Relaxed structures: Mg2SnSiO6

Biaxial strain was applied to Mg2SnSiO6 in the (0001) plane. Positive strain is tensile. The atoms and the rest of the lattice relaxed, so that the only stress is the imposed one.

Mg2SnSiO6 (R3), relaxed in PBE (VASP):
{"group": "R3", "cell": {"a": 5.086, "c": 13.781}, "sites": [["Mg", "3a", 0, 0, 0.3573], ["Mg", "3a", 0, 0, 0.6388], ["O", "9b", 0.0132, 0.3838, 0.5794], ["O", "9b", 0.0582, 0.6791, 0.424], ["Si", "3a", 0, 0, 0.8463], ["Sn", "3a", 0, 0, 0.1473]]}

Mg2SnSiO6 (R3), relaxed in PBEsol+D3(BJ) (our DFT code):
{"group": "R3", "cell": {"a": 5.015, "c": 13.508}, "sites": [["Mg", "3a", 0, 0, 0.356], ["Mg", "3a", 0, 0, 0.6381], ["O", "9b", 0.0119, 0.3842, 0.5804], ["O", "9b", 0.0592, 0.6812, 0.424], ["Si", "3a", 0, 0, 0.8465], ["Sn", "3a", 0, 0, 0.1461]]}

Mg2SnSiO6 (R3), -1.5% biaxial strain in the (0001) plane, relaxed in PBE (VASP):
{"group": "R3", "cell": {"a": 5.01, "c": 13.894}, "sites": [["Mg", "3a", 0, 0, 0.3602], ["Mg", "3a", 0, 0, 0.6447], ["O", "9b", 0.0151, 0.7252, 0.2424], ["O", "9b", 0.0492, 0.3461, 0.7538], ["Si", "3a", 0, 0, 0.1538], ["Sn", "3a", 0, 0, 0.8525]]}

Mg2SnSiO6 (R3), -1.5% biaxial strain in the (0001) plane, relaxed in PBEsol+D3(BJ) (our DFT code):
{"group": "R3", "cell": {"a": 4.939, "c": 13.635}, "sites": [["Mg", "3a", 0, 0, 0.3539], ["Mg", "3a", 0, 0, 0.6394], ["O", "9b", 0.0116, 0.3829, 0.5803], ["O", "9b", 0.0596, 0.6841, 0.4243], ["Si", "3a", 0, 0, 0.8464], ["Sn", "3a", 0, 0, 0.1465]]}

Mg2SnSiO6 (R3), -1.5% biaxial strain in the (0001) plane, relaxed in r2SCAN (our DFT code):
{"group": "R3", "cell": {"a": 4.951, "c": 13.744}, "sites": [["Mg", "3a", 0, 0, 0.3548], ["Mg", "3a", 0, 0, 0.6403], ["O", "9b", 0.0124, 0.3824, 0.5793], ["O", "9b", 0.0576, 0.6815, 0.4244], ["Si", "3a", 0, 0, 0.846], ["Sn", "3a", 0, 0, 0.1477]]}

Mg2SnSiO6 (R3), +1.5% biaxial strain in the (0001) plane, relaxed in PBE (VASP):
{"group": "R3", "cell": {"a": 5.162, "c": 13.674}, "sites": [["Mg", "3a", 0, 0, 0.362], ["Mg", "3a", 0, 0, 0.6407], ["O", "9b", 0.0102, 0.7246, 0.2429], ["O", "9b", 0.0515, 0.3469, 0.754], ["Si", "3a", 0, 0, 0.1535], ["Sn", "3a", 0, 0, 0.853]]}

Mg2SnSiO6 (R3), +1.5% biaxial strain in the (0001) plane, relaxed in PBEsol+D3(BJ) (our DFT code):
{"group": "R3", "cell": {"a": 5.09, "c": 13.387}, "sites": [["Mg", "3a", 0, 0, 0.3629], ["Mg", "3a", 0, 0, 0.6422], ["O", "9b", 0.0121, 0.7255, 0.2428], ["O", "9b", 0.0521, 0.3455, 0.7529], ["Si", "3a", 0, 0, 0.1532], ["Sn", "3a", 0, 0, 0.8543]]}

Mg2SnSiO6 (R3), +1.5% biaxial strain in the (0001) plane, relaxed in r2SCAN (our DFT code):
{"group": "R3", "cell": {"a": 5.102, "c": 13.519}, "sites": [["Mg", "3a", 0, 0, 0.3587], ["Mg", "3a", 0, 0, 0.6383], ["O", "9b", 0.013, 0.3851, 0.5792], ["O", "9b", 0.057, 0.6765, 0.424], ["Si", "3a", 0, 0, 0.8464], ["Sn", "3a", 0, 0, 0.147]]}

Mg2SnSiO6 (R3), +3% biaxial strain in the (0001) plane, relaxed in PBE (VASP):
{"group": "R3", "cell": {"a": 5.239, "c": 13.576}, "sites": [["Mg", "3a", 0, 0, 0.3626], ["Mg", "3a", 0, 0, 0.6387], ["O", "9b", 0.0084, 0.7244, 0.2431], ["O", "9b", 0.0525, 0.3474, 0.7542], ["Si", "3a", 0, 0, 0.1534], ["Sn", "3a", 0, 0, 0.8533]]}

Mg2SnSiO6 (R3), +3% biaxial strain in the (0001) plane, relaxed in PBEsol+D3(BJ) (our DFT code):
{"group": "R3", "cell": {"a": 5.165, "c": 13.274}, "sites": [["Mg", "3a", 0, 0, 0.3638], ["Mg", "3a", 0, 0, 0.6403], ["O", "9b", 0.0099, 0.7252, 0.243], ["O", "9b", 0.053, 0.3459, 0.753], ["Si", "3a", 0, 0, 0.1531], ["Sn", "3a", 0, 0, 0.8547]]}

Mg2SnSiO6 (R3), +3% biaxial strain in the (0001) plane, relaxed in r2SCAN (our DFT code):
{"group": "R3", "cell": {"a": 5.178, "c": 13.418}, "sites": [["Mg", "3a", 0, 0, 0.3624], ["Mg", "3a", 0, 0, 0.6394], ["O", "9b", 0.0077, 0.7234, 0.2428], ["O", "9b", 0.0528, 0.3467, 0.7543], ["Si", "3a", 0, 0, 0.1535], ["Sn", "3a", 0, 0, 0.8533]]}

Mg2SnSiO6 (R3), +3% biaxial strain in the (0001) plane, other dimensions held, relaxed in PBE (VASP):
{"group": "R3", "cell": {"a": 5.239, "c": 13.779}, "sites": [["Mg", "3a", 0, 0, 0.3619], ["Mg", "3a", 0, 0, 0.6381], ["O", "9b", 0.0071, 0.7236, 0.2429], ["O", "9b", 0.0523, 0.348, 0.7551], ["Si", "3a", 0, 0, 0.154], ["Sn", "3a", 0, 0, 0.852]]}

Mg2SnSiO6 (R3), +3% biaxial strain in the (0001) plane, other dimensions held, relaxed in PBEsol+D3(BJ) (our DFT code):
{"group": "R3", "cell": {"a": 5.165, "c": 13.507}, "sites": [["Mg", "3a", 0, 0, 0.3628], ["Mg", "3a", 0, 0, 0.6401], ["O", "9b", 0.0086, 0.7243, 0.2428], ["O", "9b", 0.0528, 0.3463, 0.7539], ["Si", "3a", 0, 0, 0.1537], ["Sn", "3a", 0, 0, 0.8532]]}

Mg2SnSiO6 (R3), +3% biaxial strain in the (0001) plane, other dimensions held, relaxed in r2SCAN (our DFT code):
{"group": "R3", "cell": {"a": 5.178, "c": 13.63}, "sites": [["Mg", "3a", 0, 0, 0.3616], ["Mg", "3a", 0, 0, 0.6389], ["O", "9b", 0.0065, 0.7225, 0.2426], ["O", "9b", 0.0526, 0.3472, 0.7552], ["Si", "3a", 0, 0, 0.154], ["Sn", "3a", 0, 0, 0.852]]}
